Computed properties of RbTl2TaO4 (Cm)

This crystal was modelled from KTl2TaO4 (Cm) by replacing K by Rb.

Structure relaxed by HSE06 in our DFT code. Also run on that structure: TPSS (VASP). Relaxed separately: r2SCAN (our DFT code) and the machine-learned potential SevenNet-l3i5.

Computing times, on virtual CPUs of a shared AMD EPYC server
Method | k-points | One run
HSE06 (our DFT code) | 5×5×5 | 1.9 min on 2 CPUs
r2SCAN (our DFT code) | 5×5×5 | 82 s on 1 CPU
TPSS (VASP) | 5×5×5 | not given
TPSSh (VASP) | 3×3×3 | not given
SevenNet-l3i5 | n/a | under 1 s on 1 CPU
One run is the wall time to compute the 8-atom cell from scratch, at fixed geometry with those k-points, plus any analysis of its bands, orbitals and charges, which differs between methods.

Spin-orbit coupling is left out of the properties listed below, though the crystal holds Tl.

The crystal is monoclinic (Cm). Its primitive cell in POSCAR format:
RbTl2TaO4
1.0
-6.2917 -0.0047 -0.0053
-2.8996 5.5837 -0.0053
2.7259 -1.6546 -5.2739
O Rb Ta Tl
4 1 1 2
Direct
0.2841 0.2841 0.0494
0.0309 0.0309 0.5117
0.5312 0.0836 0.635
0.0836 0.5312 0.635
0.0024 0.0024 0.0073
0.2312 0.2312 0.7128
0.764 0.764 0.3205
0.4732 0.4732 0.4986

Rb has 5 O at 2.82 to 3.22 Å; Ta has 4 O at 1.85 to 1.86 Å; Tl has 3 O at 2.45 to 2.75 Å.

Property | Method and value
Band gap (eV) | HSE06 gives 4.07, r2SCAN gives 3.41, TPSS gives 3.30
Formation energy (eV/atom) | HSE06 gives −1.855, r2SCAN gives −1.999, SevenNet-l3i5 gives −1.854
Volume per atom (Å³) | HSE06 gives 23.18, r2SCAN gives 22.12, SevenNet-l3i5 gives 23.92
Harmonic-mean electron mass (m_e) | r2SCAN gives 0.792
Harmonic-mean hole mass (m_e) | r2SCAN gives 1.27
Highest TO phonon at Γ (cm⁻¹) | HSE06 gives 861, r2SCAN gives 853, SevenNet-l3i5 gives 805

In HSE06 the gap is indirect.

At 0 K, HSE06 finds no imaginary vibration at the zone centre, though PBEsol in our DFT code finds a vibration that is very soft or unstable.